Relaxed structures: Mn3Fe5

Hydrostatic pressure was applied to Mn3Fe5. The atoms and the lattice relaxed at each pressure.

Mn3Fe5 (Cmm2), spin-polarized, relaxed in PBEsol (VASP):
{"group": "Cmm2", "cell": {"a": 2.761, "b": 3.92, "c": 15.841}, "sites": [["Fe", "2a", 0, 0, 0.4995], ["Fe", "2a", 0, 0, 0.7514], ["Fe", "2b", 0, 0.5, 0.1246], ["Fe", "2b", 0, 0.5, 0.3741], ["Fe", "2b", 0, 0.5, 0.6256], ["Mn", "2a", 0, 0, 0.2497], ["Mn", "2a", 0, 0, 0.9981], ["Mn", "2b", 0, 0.5, 0.877]]}

Mn3Fe5 (Cmm2), at 3 GPa, spin-polarized, relaxed in PBEsol (VASP):
{"group": "Cmm2", "cell": {"a": 2.752, "b": 3.901, "c": 15.769}, "sites": [["Fe", "2a", 0, 0, 0.4995], ["Fe", "2a", 0, 0, 0.7513], ["Fe", "2b", 0, 0.5, 0.1246], ["Fe", "2b", 0, 0.5, 0.3742], ["Fe", "2b", 0, 0.5, 0.6255], ["Mn", "2a", 0, 0, 0.2498], ["Mn", "2a", 0, 0, 0.9982], ["Mn", "2b", 0, 0.5, 0.8768]]}

Mn3Fe5 (Cmm2), at 6 GPa, spin-polarized, relaxed in PBEsol (VASP):
{"group": "Cmm2", "cell": {"a": 2.743, "b": 3.883, "c": 15.703}, "sites": [["Fe", "2a", 0, 0, 0.4996], ["Fe", "2a", 0, 0, 0.7511], ["Fe", "2b", 0, 0.5, 0.1246], ["Fe", "2b", 0, 0.5, 0.3744], ["Fe", "2b", 0, 0.5, 0.6255], ["Mn", "2a", 0, 0, 0.2498], ["Mn", "2a", 0, 0, 0.9983], ["Mn", "2b", 0, 0.5, 0.8767]]}

Mn3Fe5 (Cmm2), at 9 GPa, spin-polarized, relaxed in PBEsol (VASP):
{"group": "Cmm2", "cell": {"a": 2.735, "b": 3.868, "c": 15.642}, "sites": [["Fe", "2a", 0, 0, 0.4997], ["Fe", "2a", 0, 0, 0.751], ["Fe", "2b", 0, 0.5, 0.1246], ["Fe", "2b", 0, 0.5, 0.3745], ["Fe", "2b", 0, 0.5, 0.6255], ["Mn", "2a", 0, 0, 0.2498], ["Mn", "2a", 0, 0, 0.9984], ["Mn", "2b", 0, 0.5, 0.8766]]}

Mn3Fe5 (Cmm2), at 12 GPa, spin-polarized, relaxed in PBEsol (VASP):
{"group": "Cmm2", "cell": {"a": 2.727, "b": 3.853, "c": 15.586}, "sites": [["Fe", "2a", 0, 0, 0.4998], ["Fe", "2a", 0, 0, 0.7509], ["Fe", "2b", 0, 0.5, 0.1246], ["Fe", "2b", 0, 0.5, 0.3746], ["Fe", "2b", 0, 0.5, 0.6254], ["Mn", "2a", 0, 0, 0.2499], ["Mn", "2a", 0, 0, 0.9984], ["Mn", "2b", 0, 0.5, 0.8764]]}
